Relaxed structures: SrPdBi2O6

In SrPdBi2O6, every Bi atom was replaced by P, As or Sb. Each began in the structure of SrPdBi2O6, and the atoms and the lattice relaxed within its symmetry.

SrPdBi2O6 (R3), relaxed in PBEsol (VASP):
{"group": "R3", "cell": {"a": 5.873, "c": 14.853}, "sites": [["Bi", "3a", 0, 0, 0.2699], ["Bi", "3a", 0, 0, 0.7794], ["O", "9b", 0.0046, 0.393, 0.2152], ["O", "9b", 0.0824, 0.6801, 0.0605], ["Pd", "3a", 0, 0, 0.4788], ["Sr", "3a", 0, 0, 0.9991]]}

SrPdBi2O6 (R3), relaxed in vdW-DF2 (VASP):
{"group": "R3", "cell": {"a": 6.047, "c": 15.477}, "sites": [["Bi", "3a", 0, 0, 0.27], ["Bi", "3a", 0, 0, 0.78], ["O", "9b", 0.0016, 0.3834, 0.2153], ["O", "9b", 0.0758, 0.6747, 0.0601], ["Pd", "3a", 0, 0, 0.479], ["Sr", "3a", 0, 0, 0.9993]]}

SrPdBi2O6 (R3), relaxed in rSCAN (VASP):
{"group": "R3", "cell": {"a": 5.914, "c": 14.805}, "sites": [["Bi", "3a", 0, 0, 0.22], ["Bi", "3a", 0, 0, 0.7294], ["O", "9b", 0.0131, 0.7509, 0.6069], ["O", "9b", 0.0587, 0.334, 0.1185], ["Pd", "3a", 0, 0, 0.521], ["Sr", "3a", 0, 0, 0.9991]]}

SrPdBi2O6 (R3), relaxed in LDA (SIESTA):
{"group": "R3", "cell": {"a": 5.844, "c": 14.607}, "sites": [["Bi", "3a", 0, 0, 0.225], ["Bi", "3a", 0, 0, 0.7335], ["O", "9b", 0.0207, 0.7532, 0.605], ["O", "9b", 0.0651, 0.3388, 0.1167], ["Pd", "3a", 0, 0, 0.5197], ["Sr", "3a", 0, 0, 0.0021]]}

SrPdP2O6 (R3), unstable to distortion according to a learned potential, relaxed in PBEsol (VASP):
{"group": "R3", "cell": {"a": 5.895, "c": 16.045}, "sites": [["O", "9b", 0.038, 0.7679, 0.654], ["O", "9b", 0.0867, 0.4065, 0.827], ["P", "3a", 0, 0, 0.1606], ["P", "3a", 0, 0, 0.6333], ["Pd", "3a", 0, 0, 0.4955], ["Sr", "3a", 0, 0, 0.9132]]}

SrPdP2O6 (R3), unstable to distortion according to a learned potential, relaxed in rSCAN (VASP):
{"group": "R3", "cell": {"a": 5.919, "c": 15.637}, "sites": [["O", "9b", 0.0209, 0.2593, 0.8393], ["O", "9b", 0.0997, 0.6969, 0.0123], ["P", "3a", 0, 0, 0.3667], ["P", "3a", 0, 0, 0.8383], ["Pd", "3a", 0, 0, 0.5086], ["Sr", "3a", 0, 0, 0.086]]}

SrPdAs2O6 (R3m), relaxed in PBEsol (VASP):
{"group": "R3m", "cell": {"a": 5.678, "c": 17.695}, "sites": [["As", "3a", 0, 0, 0.1935], ["As", "3a", 0, 0, 0.6722], ["O", "9b", 0.0191, 0.5095, 0.8017], ["O", "9b", 0.041, 0.5205, 0.2744], ["Pd", "3a", 0, 0, 0.5286], ["Sr", "3a", 0, 0, 0.023]]}

SrPdAs2O6 (R3m), relaxed in rSCAN (VASP):
{"group": "R3m", "cell": {"a": 5.684, "c": 17.918}, "sites": [["As", "3a", 0, 0, 0.1926], ["As", "3a", 0, 0, 0.6698], ["O", "9b", 0.0213, 0.5106, 0.8026], ["O", "9b", 0.0419, 0.521, 0.2745], ["Pd", "3a", 0, 0, 0.5285], ["Sr", "3a", 0, 0, 0.0233]]}

SrPdAs2O6 (R3m), relaxed in LDA (SIESTA):
{"group": "R3m", "cell": {"a": 5.631, "c": 17.195}, "sites": [["As", "3a", 0, 0, 0.3228], ["As", "3a", 0, 0, 0.8039], ["O", "9b", 0.1749, 0.3499, 0.5334], ["O", "9b", 0.1871, 0.3741, 0.0593], ["Pd", "3a", 0, 0, 0.4723], ["Sr", "3a", 0, 0, 0.9776]]}

SrPdSb2O6 (R3), relaxed in vdW-DF2 (VASP):
{"group": "R3", "cell": {"a": 6.137, "c": 15.148}, "sites": [["O", "9b", 0.0178, 0.7637, 0.6144], ["O", "9b", 0.0218, 0.4186, 0.7889], ["Pd", "3a", 0, 0, 0.5222], ["Sb", "3a", 0, 0, 0.2069], ["Sb", "3a", 0, 0, 0.7164], ["Sr", "3a", 0, 0, 0.9902]]}

SrPdSb2O6 (R3), relaxed in rSCAN (VASP):
{"group": "R3", "cell": {"a": 6.024, "c": 14.43}, "sites": [["O", "9b", 0.0975, 0.3557, 0.5446], ["O", "9b", 0.1076, 0.692, 0.051], ["Pd", "3a", 0, 0, 0.4771], ["Sb", "3a", 0, 0, 0.2816], ["Sb", "3a", 0, 0, 0.7942], ["Sr", "3a", 0, 0, 0.0146]]}

SrPdSb2O6 (R3), relaxed in LDA (SIESTA):
{"group": "R3", "cell": {"a": 5.853, "c": 14.066}, "sites": [["O", "9b", 0.0022, 0.7503, 0.3884], ["O", "9b", 0.0636, 0.3442, 0.5486], ["Pd", "3a", 0, 0, 0.4805], ["Sb", "3a", 0, 0, 0.2697], ["Sb", "3a", 0, 0, 0.7822], ["Sr", "3a", 0, 0, 0.011]]}

SrPdSb2O6 (R3), held on the lattice of SrPdBi2O6, relaxed in r2SCAN (VASP):
{"group": "R3", "cell": {"a": 5.922, "c": 14.832}, "sites": [["O", "9b", 0.0946, 0.3514, 0.5442], ["O", "9b", 0.1026, 0.6903, 0.0528], ["Pd", "3a", 0, 0, 0.4765], ["Sb", "3a", 0, 0, 0.2845], ["Sb", "3a", 0, 0, 0.7944], ["Sr", "3a", 0, 0, 0.0082]]}

SrPdSb2O6 (R3), held on the lattice of SrPdBi2O6, relaxed in PBEsol (VASP):
{"group": "R3", "cell": {"a": 5.873, "c": 14.854}, "sites": [["O", "9b", 0.079, 0.3475, 0.5448], ["O", "9b", 0.0908, 0.6774, 0.0541], ["Pd", "3a", 0, 0, 0.4767], ["Sb", "3a", 0, 0, 0.2823], ["Sb", "3a", 0, 0, 0.7922], ["Sr", "3a", 0, 0, 0.0067]]}

SrPdSb2O6 (R3), held on the lattice of SrPdBi2O6, relaxed in rSCAN (VASP):
{"group": "R3", "cell": {"a": 5.914, "c": 14.806}, "sites": [["O", "9b", 0.0944, 0.3517, 0.5442], ["O", "9b", 0.1023, 0.6897, 0.0527], ["Pd", "3a", 0, 0, 0.4765], ["Sb", "3a", 0, 0, 0.2845], ["Sb", "3a", 0, 0, 0.7944], ["Sr", "3a", 0, 0, 0.0084]]}

SrPdSb2O6 (R3), held on the lattice of SrPdBi2O6, relaxed in LDA (SIESTA):
{"group": "R3", "cell": {"a": 5.843, "c": 14.61}, "sites": [["O", "9b", 0.0628, 0.3421, 0.5468], ["O", "9b", 0.082, 0.6685, 0.0566], ["Pd", "3a", 0, 0, 0.4789], ["Sb", "3a", 0, 0, 0.2745], ["Sb", "3a", 0, 0, 0.7853], ["Sr", "3a", 0, 0, 0.0057]]}
